Relaxed structures: CuGaCl2Br2

In CuGaCl2Br2, every Ga atom was replaced by Al or Sc. Each began in the structure of CuGaCl2Br2, and the atoms and the lattice relaxed within its symmetry.

CuAlCl2Br2 (Cm), held on the lattice of CuGaCl2Br2, relaxed in PBE+D3(BJ) (VASP) (doubtful):
{"group": "Cm", "cell": {"a": 12.131, "b": 3.661, "c": 6.342, "beta": 101.3}, "sites": [["Al", "2a", 0.4892, 0, 0.4906], ["Br", "2a", 0.1084, 0.5, 0.8527], ["Br", "2a", 0.1218, 0, 0.395], ["Cl", "2a", 0.3808, 0.5, 0.5898], ["Cl", "2a", 0.3874, 0, 0.1532], ["Cu", "2a", 0.0124, 0, 0.0187]]}
